Relaxed structures: LiV2O4

Biaxial strain was applied to LiV2O4 in the (001) plane. Positive strain is tensile. The atoms and the rest of the lattice relaxed, so that the only stress is the imposed one.

LiV2O4 (Fd-3m), spin-polarized, unstable to distortion according to a learned potential, relaxed in r2SCAN (VASP):
{"group": "Fd-3m", "origin": 2, "cell": {"a": 8.22}, "sites": [["Li", "8a", 0.125, 0.125, 0.125], ["O", "32e", 0.0103, 0.0103, 0.7397], ["V", "16d", 0, 0, 0.5]]}

LiV2O4 (Fd-3m), -1.5% biaxial strain in the (001) plane, spin-polarized, relaxed in r2SCAN (VASP):
{"group": "I4_1/amd", "origin": 2, "cell": {"a": 5.725, "c": 8.343}, "sites": [["Li", "4b", 0, 0.25, 0.375], ["O", "16h", 0, 0.0166, 0.7626], ["V", "8c", 0, 0, 0]]}

LiV2O4 (Fd-3m), -1.5% biaxial strain in the (001) plane, spin-polarized, relaxed in PBEsol (Quantum ESPRESSO):
{"group": "I4_1/amd", "origin": 2, "cell": {"a": 5.67, "c": 8.256}, "sites": [["Li", "4b", 0, 0.25, 0.375], ["O", "16h", 0, 0.015, 0.7625], ["V", "8c", 0, 0, 0]]}

LiV2O4 (Fd-3m), -0.75% biaxial strain in the (001) plane, spin-polarized, relaxed in r2SCAN (VASP):
{"group": "I4_1/amd", "origin": 2, "cell": {"a": 5.769, "c": 8.281}, "sites": [["Li", "4b", 0, 0.25, 0.375], ["O", "16h", 0, 0.0186, 0.7614], ["V", "8c", 0, 0, 0]]}

LiV2O4 (Fd-3m), -0.75% biaxial strain in the (001) plane, spin-polarized, relaxed in PBEsol (Quantum ESPRESSO):
{"group": "I4_1/amd", "origin": 2, "cell": {"a": 5.713, "c": 8.199}, "sites": [["Li", "4b", 0, 0.25, 0.375], ["O", "16h", 0, 0.0173, 0.7611], ["V", "8c", 0, 0, 0]]}

LiV2O4 (Fd-3m), +0.75% biaxial strain in the (001) plane, spin-polarized, relaxed in r2SCAN (VASP):
{"group": "I4_1/amd", "origin": 2, "cell": {"a": 5.856, "c": 8.159}, "sites": [["Li", "4b", 0, 0.25, 0.375], ["O", "16h", 0, 0.0225, 0.7592], ["V", "8c", 0, 0, 0]]}

LiV2O4 (Fd-3m), +0.75% biaxial strain in the (001) plane, spin-polarized, relaxed in PBEsol (Quantum ESPRESSO):
{"group": "I4_1/amd", "origin": 2, "cell": {"a": 5.8, "c": 8.084}, "sites": [["Li", "4b", 0, 0.25, 0.375], ["O", "16h", 0, 0.0218, 0.7585], ["V", "8c", 0, 0, 0]]}

LiV2O4 (Fd-3m), +1.5% biaxial strain in the (001) plane, spin-polarized, relaxed in r2SCAN (VASP):
{"group": "I4_1/amd", "origin": 2, "cell": {"a": 5.9, "c": 8.091}, "sites": [["Li", "4b", 0, 0.25, 0.375], ["O", "16h", 0, 0.0243, 0.7581], ["V", "8c", 0, 0, 0]]}

LiV2O4 (Fd-3m), +1.5% biaxial strain in the (001) plane, spin-polarized, relaxed in PBEsol (Quantum ESPRESSO):
{"group": "I4_1/amd", "origin": 2, "cell": {"a": 5.843, "c": 8.026}, "sites": [["Li", "4b", 0, 0.25, 0.375], ["O", "16h", 0, 0.024, 0.7572], ["V", "8c", 0, 0, 0]]}

LiV2O4 (Fd-3m), +1.5% biaxial strain in the (001) plane, other dimensions held, spin-polarized, relaxed in r2SCAN (VASP):
{"group": "I4_1/amd", "origin": 2, "cell": {"a": 5.9, "c": 8.22}, "sites": [["Li", "4b", 0, 0.25, 0.375], ["O", "16h", 0, 0.0239, 0.7601], ["V", "8c", 0, 0, 0]]}

LiV2O4 (Fd-3m), +1.5% biaxial strain in the (001) plane, other dimensions held, spin-polarized, relaxed in PBEsol (Quantum ESPRESSO):
{"group": "I4_1/amd", "origin": 2, "cell": {"a": 5.843, "c": 8.141}, "sites": [["Li", "4b", 0, 0.25, 0.375], ["O", "16h", 0, 0.0236, 0.7595], ["V", "8c", 0, 0, 0]]}
